Relaxed structures: Ti2Mn4Al3

In Ti2Mn4Al3, every Ti atom was replaced by Cr or Hf. Each began in the structure of Ti2Mn4Al3, and the atoms and the lattice relaxed within its symmetry.

Hf2Mn4Al3 (P-3m1), held on the lattice of Ti2Mn4Al3, spin-polarized, relaxed in PBEsol (VASP):
{"group": "P-3m1", "cell": {"a": 4.171, "c": 7.601}, "sites": [["Al", "1a", 0, 0, 0], ["Al", "2d", "1/3", "2/3", 0.573], ["Hf", "2d", "1/3", "2/3", 0.2178], ["Mn", "2c", 0, 0, 0.3556], ["Mn", "2d", "1/3", "2/3", 0.8927]]}
